Monoclinic CuNiSi2O6 from first principles

The starting structure is that of LiFeSi2O6 (C2/c), with Fe replaced by Ni, and Li replaced by Cu.

Method
VASP relaxed the atoms and the lattice in PBE+U, with PBE PAW potentials (O, Si, Ni_pv, Cu), a 520 eV cutoff, Gaussian smearing of 0.05 eV, U = 6.2 eV on Ni d and 4×4×5 k-points along the computed cell's own vectors. r2SCAN was run once at that geometry, with no U, from the same starting spins. The spins are collinear and spin–orbit coupling is left out, so no moment has an orbital part. An atom's moment is the part within a sphere round it, so the atoms' moments needn't add up to the cell's. In a test, such moments on V to Ni lay typically 0.2 to 0.4 μB from measured ordered moments. In a test, a search of spin orders like the one below ended with antiparallel spins for three in four known antiferromagnets, and with parallel ones for seven in eight ferromagnets.

Computing times, on virtual CPUs of a shared server
Method | k-points | Work | Runs | Total CPU time
PBE+U (VASP) | 4×4×5 | 1 cell of 20 atoms, relaxed | 8 | 3.9 h
r2SCAN (VASP) | 4×4×5 | 1 cell of 20 atoms, fixed geometry | 1 | 60 min
A total includes any relaxation, mostly from another method's geometry, and further runs for band edges, spin states, other properties or references, whose cells and meshes can differ.

The PBE+U formation energy is against the pure elements, each relaxed by the same method but with no U on Ni. It includes the fitted corrections of Wang et al. (2021) that the Materials Project uses: −0.687 eV for each O and −2.541 eV for each Ni. In a test on known compounds, such values lay typically 0.05 eV per atom from measured enthalpies, and over 0.18 in one case of ten. It doesn't show whether the crystal is stable against other compounds.

Structure
The crystal is monoclinic (C2/c). Its 20-atom cell in fractional coordinates:
a, b, c = 6.688, 6.688, 5.353 Å; α, β, γ = 105.81°, 105.81°, 84.21°
O 0.0353 0.21 0.6506
O 0.6258 0.6616 0.953
O 0.3384 0.3742 0.547
O 0.3742 0.3384 0.047
O 0.6616 0.6258 0.453
O 0.3711 0.8684 0.6262
O 0.9647 0.79 0.3494
O 0.21 0.0353 0.1506
O 0.1316 0.6289 0.8738
O 0.6289 0.1316 0.3738
O 0.8684 0.3711 0.1262
O 0.79 0.9647 0.8494
Si 0.3887 0.2129 0.2764
Si 0.6113 0.7871 0.7236
Si 0.2129 0.3887 0.7764
Si 0.7871 0.6113 0.2236
Ni 0.9052 0.0948 0.25
Ni 0.0948 0.9052 0.75
Cu 0.2489 0.7511 0.25
Cu 0.7511 0.2489 0.75

Spin moments in μB, in the same order of atoms:
PBE+U: 0.10 0.02 0.02 0.02 0.02 0.09 0.10 0.10 0.09 0.09 0.09 0.10 0.01 0.01 0.01 0.01 1.81 1.81 0.62 0.62
r2SCAN: 0.12 0.02 0.02 0.02 0.02 0.10 0.12 0.12 0.10 0.10 0.10 0.12 0.00 0.00 0.00 0.00 1.72 1.72 0.69 0.69

Results
Property | Method and value
Net spin moment of the 20-atom cell | PBE+U gives 6.00 μB, r2SCAN gives 6.00 μB
Formation energy | PBE+U gives −2.343 eV/atom
Volume | PBE+U gives 11.08 Å³ per atom

In PBE+U the state given has parallel spins, and a gap at the computed k-points. Its spins started with sizes of 1 μB on Ni and 1 μB on Cu. The crystal was first relaxed from a start with parallel spins, and two other patterns of signs were then tried at that geometry. The first state is the one given. The nearest other had antiparallel spins that cancel, and lay within 1 meV per atom of Cu or Ni of it, above or below. So small a difference leaves the true order open. The relaxation kept the symmetry of the atoms and their starting spins. Any distortions of under 0.02 Å were then averaged out.